KBiMnO4 (Pna21)

The starting structure is that of RbCuPO4 (Pna21), with Cu replaced by Mn, P replaced by Bi, and Rb replaced by K.

Method
VASP relaxed the atoms and the lattice in PBE+U, with PBE PAW potentials (O, K_sv, Mn_pv, Bi), a 520 eV cutoff, Gaussian smearing of 0.05 eV, U = 3.9 eV on Mn d and 3×3×4 k-points along the computed cell's own vectors. r2SCAN was run once at that geometry, with no U, from the same starting spins. The spins are collinear and spin–orbit coupling is left out, so no moment has an orbital part. An atom's moment is the part within a sphere round it, so the atoms' moments needn't add up to the cell's. In a test, such moments on V to Ni lay typically 0.2 to 0.4 μB from measured ordered moments. In a test, a search of spin orders like the one below ended with antiparallel spins for three in four known antiferromagnets, and with parallel ones for seven in eight ferromagnets.

Computing times, on virtual CPUs of a shared Intel Xeon server
Method | k-points | Work | Runs | Total CPU time
PBE+U (VASP) | 3×3×4 | 1 cell of 28 atoms, relaxed | 7 | 5.1 h
r2SCAN (VASP) | 3×3×4 | 1 cell of 28 atoms, fixed geometry | 1 | 96 min
A total includes any relaxation, mostly from another method's geometry, and further runs for band edges, spin states, other properties or references, whose cells and meshes can differ.

The atoms moved far, or the cell changed much in shape, as it relaxed. So its bonds may not be those of the starting structure. The PBE+U formation energy is against the pure elements, each relaxed by the same method but with no U on Mn. It includes the fitted corrections of Wang et al. (2021) that the Materials Project uses: −0.687 eV for each O and −1.668 eV for each Mn. In a test on known compounds, such values lay typically 0.05 eV per atom from measured enthalpies, and over 0.18 in one case of ten. It doesn't show whether the crystal is stable against other compounds.

Results
Net spin moment of the 28-atom cell: PBE+U gives 12.00 μB, r2SCAN gives 12.00 μB
Formation energy: PBE+U gives −1.694 eV/atom
Volume: PBE+U gives 18.69 Å³ per atom

In PBE+U the state given has parallel spins, and a gap at the computed k-points. Its spins started with sizes of 5 μB on Mn. The crystal was first relaxed from a start with parallel spins, and two other patterns of signs were then tried at that geometry. The first state is the one given. The nearest other had antiparallel spins that cancel, and lay 7 meV per atom of Mn above it. So small a difference leaves the true order open. The relaxation kept the symmetry of the atoms and their starting spins. Any distortions of under 0.02 Å were then averaged out.

Structure
The crystal is orthorhombic, Pna21 (No. 33), with a = 9.250 Å, b = 9.393 Å, c = 6.023 Å. These and the sites are of the conventional cell, and the computed one has 28 atoms.

Element | Site | Position | Spin moment in PBE+U (μB) | Spin moment in r2SCAN (μB)
O | 4a | 0.2048, 0.9490, 0.2616 | −0.03 | 0.01
O | 4a | 0.4490, 0.0456, 0.4240 | −0.07 | −0.01
O | 4a | 0.1546, 0.2589, 0.1142 | −0.04 | 0.02
O | 4a | 0.2048, 0.0021, 0.7655 | −0.03 | 0.02
K | 4a | 0.0081, 0.1598, 0.4918 | 0.00 | 0.00
Mn | 4a | 0.1942, 0.4373, 0.0263 | 3.01 | 2.75
Bi | 4a | 0.3245, 0.0906, 0.0488 | 0.06 | 0.07